Relaxed structures: Sb6Se4Te5

One point defect at a time was put into Sb6Se4Te5: Se vacancy (6-fold site); H interstitial. The perfect cell has 30 atoms. Its lattice was held, and the atoms relaxed.

Sb6Se4Te5 (P-1), relaxed in r2SCAN+D3(BJ):
{"group": "P-1", "cell": {"a": 4.17, "b": 10.487, "c": 10.986, "alpha": 81.43, "beta": 79.06, "gamma": 78.53}, "sites": [["Sb", "2i", 0.1401, 0.6794, 0.0382], ["Sb", "2i", 0.1917, 0.3202, 0.2949], ["Sb", "2i", 0.4636, 0.6992, 0.3729], ["Se", "2i", 0.2968, 0.8306, 0.5759], ["Se", "2i", 0.3284, 0.5091, 0.8328], ["Te", "1g", 0, 0.5, 0.5], ["Te", "2i", 0.0532, 0.1347, 0.7605], ["Te", "2i", 0.3819, 0.1498, 0.0874]]}

Sb6Se4Te5 (P-1), relaxed in rVV10:
{"group": "P-1", "cell": {"a": 4.273, "b": 10.38, "c": 11.277, "alpha": 94.33, "beta": 100.92, "gamma": 101.88}, "sites": [["Sb", "2i", 0.1656, 0.7041, 0.6275], ["Sb", "2i", 0.1776, 0.3172, 0.0378], ["Sb", "2i", 0.4925, 0.6877, 0.2973], ["Se", "2i", 0.1344, 0.8431, 0.4256], ["Se", "2i", 0.161, 0.4912, 0.8309], ["Te", "1h", 0.5, 0.5, 0.5], ["Te", "2i", 0.1827, 0.1264, 0.2382], ["Te", "2i", 0.4732, 0.8581, 0.0888]]}

A neutral Se vacancy (6-fold site) in Sb6Se4Te5 (P-1), 30-atom cell, relaxed in r2SCAN+D3(BJ):
29
Lattice="0 -8.3403 0 10.2771 -2.0851 -0.0037 1.2507 2.0851 10.7138" pbc="T T T"
Sb 6.79 -6.196 0.425
Te 1.718 -6.214 0.838
Te 1.509 -2.06 1.045
Se 5.297 -8.231 1.824
Se 5.259 -4.232 1.804
Te 9.21 -6.243 2.57
Te 9.3 -2.003 2.641
Sb 3.931 -6.241 3.156
Sb 3.549 -2.083 3.293
Sb 7.687 -8.348 3.927
Sb 7.808 -4.079 3.944
Se 2.272 -4.076 4.599
Se 2.354 -0.055 4.722
Te 5.759 -2.079 5.343
Te 5.788 -6.21 5.405
Se 9.285 -8.403 6.228
Se 9.276 -4.115 6.165
Sb 3.906 -4.138 6.718
Sb 3.965 0.012 6.785
Sb 7.986 -2.264 7.461
Sb 7.889 -6.773 7.828
Te 2.281 -6.246 8.093
Te 2.306 -2.058 8.17
Se 6.179 -4.156 9.017
Te 9.853 -2.066 9.725
Te 9.893 -6.203 9.757
Sb 4.422 -2.043 10.245
Sb 4.318 -6.286 10.258
Sb 8.119 0.066 10.476

A neutral Se vacancy (6-fold site) in Sb6Se4Te5 (P-1), 30-atom cell, relaxed in rVV10:
29
Lattice="0 -8.5458 0 10.1577 -2.1364 0.0374 1.2792 2.1364 10.9987" pbc="T T T"
Sb 6.795 -6.347 0.46
Te 1.622 -6.375 0.94
Te 1.463 -2.122 1.064
Se 5.252 -8.448 1.919
Se 5.225 -4.326 1.905
Te 9.195 -6.406 2.66
Te 9.252 -2.08 2.688
Sb 3.824 -6.389 3.268
Sb 3.472 -2.138 3.395
Sb 7.662 -8.569 4.058
Sb 7.77 -4.197 4.086
Se 2.154 -4.198 4.734
Se 2.184 -0.047 4.804
Te 5.719 -2.127 5.524
Te 5.741 -6.379 5.591
Se 9.336 -4.239 6.339
Se 9.327 -8.605 6.411
Sb 3.835 -4.245 6.917
Sb 3.841 0.022 6.924
Sb 8.032 -2.312 7.651
Sb 7.89 -6.855 8.016
Te 2.218 -6.39 8.357
Te 2.219 -2.115 8.427
Se 6.168 -4.291 9.25
Te 9.829 -2.077 10.041
Te 9.891 -6.381 10.078
Sb 4.327 -6.403 10.561
Sb 4.372 -2.109 10.556
Sb 7.995 0.095 10.758

A neutral H interstitial in Sb6Se4Te5 (P-1), 30-atom cell, relaxed in r2SCAN+D3(BJ):
31
Lattice="0 -8.3403 0 10.2771 -2.0851 -0.0037 1.2507 2.0851 10.7138" pbc="T T T"
Sb 6.939 -2.142 0.422
Sb 7.06 -6.311 0.496
Te 1.61 -6.291 0.97
Te 1.615 -2.128 0.981
Se 5.247 -8.413 1.841
Se 5.249 -4.181 1.824
Te 9.17 -6.261 2.561
Te 9.123 -2.139 2.56
Sb 3.591 -6.287 3.218
Sb 3.698 -2.073 3.16
Sb 7.613 -8.353 3.929
Sb 7.546 -4.178 4.018
Se 2.222 -4.258 4.575
Se 2.267 -0.024 4.551
H 10.416 -7.352 5.39
Te 5.732 -6.299 5.382
Te 5.739 -2.111 5.394
Se 9.394 -8.243 6.041
Se 9.175 -4.21 6.241
Sb 3.826 -4.207 6.721
Sb 3.86 -0.029 6.76
Sb 7.819 -6.224 7.614
Sb 7.803 -2.253 7.69
Te 2.294 -6.31 8.19
Te 2.305 -2.115 8.158
Se 6.291 -4.207 8.899
Se 6.192 -0.053 8.952
Te 9.835 -6.297 9.811
Te 9.833 -2.146 9.804
Sb 4.424 -6.275 10.296
Sb 4.413 -2.076 10.349

A neutral H interstitial in Sb6Se4Te5 (P-1), 30-atom cell, relaxed in rVV10:
31
Lattice="0 -8.5458 0 10.1577 -2.1364 0.0374 1.2792 2.1364 10.9987" pbc="T T T"
Sb 7.022 -6.453 0.531
Sb 6.914 -2.188 0.452
Te 1.519 -6.43 1.004
Te 1.517 -2.165 1.019
Se 5.205 -8.607 1.93
Se 5.193 -4.279 1.905
Te 9.157 -6.415 2.661
Te 9.115 -2.162 2.655
Sb 3.497 -6.431 3.328
Sb 3.591 -2.111 3.282
Sb 7.522 -8.561 4.03
Sb 7.559 -4.283 4.145
Se 2.107 -4.331 4.708
Se 2.135 -0.012 4.687
Te 5.689 -6.437 5.541
Te 5.697 -2.154 5.549
H 10.407 -7.608 5.643
Se 9.33 -8.496 6.278
Se 9.227 -4.32 6.411
Sb 3.758 -4.299 6.924
Sb 3.786 -0.024 6.944
Sb 7.843 -6.417 7.807
Sb 7.779 -2.368 7.914
Te 2.213 -6.452 8.416
Te 2.232 -2.161 8.391
Se 6.236 -4.296 9.147
Se 6.173 -0.036 9.174
Te 9.844 -6.45 10.091
Te 9.846 -2.194 10.088
Sb 4.348 -6.455 10.594
Sb 4.386 -2.139 10.639
